Relaxed structures: Mn2Fe3Sn3

In Mn2Fe3Sn3, every Mn atom was replaced by V, Cr or Co. Each began in the structure of Mn2Fe3Sn3, and the atoms and the lattice relaxed within its symmetry.

Mn2Fe3Sn3 (Pmmm), spin-polarized, relaxed in PBEsol (VASP):
{"group": "Pmmm", "cell": {"a": 3.778, "b": 3.894, "c": 7.978}, "sites": [["Fe", "1b", 0.5, 0, 0], ["Fe", "1e", 0, 0.5, 0], ["Fe", "1g", 0, 0.5, 0.5], ["Mn", "2q", 0, 0, 0.2293], ["Sn", "1d", 0.5, 0, 0.5], ["Sn", "2t", 0.5, 0.5, 0.2243]]}

V2Fe3Sn3 (Pmmm), held on the lattice of Mn2Fe3Sn3, spin-polarized, relaxed in PBEsol (VASP):
{"group": "Pmmm", "cell": {"a": 3.778, "b": 3.894, "c": 7.978}, "sites": [["Fe", "1b", 0.5, 0, 0], ["Fe", "1e", 0, 0.5, 0], ["Fe", "1g", 0, 0.5, 0.5], ["Sn", "1d", 0.5, 0, 0.5], ["Sn", "2t", 0.5, 0.5, 0.223], ["V", "2q", 0, 0, 0.2331]]}
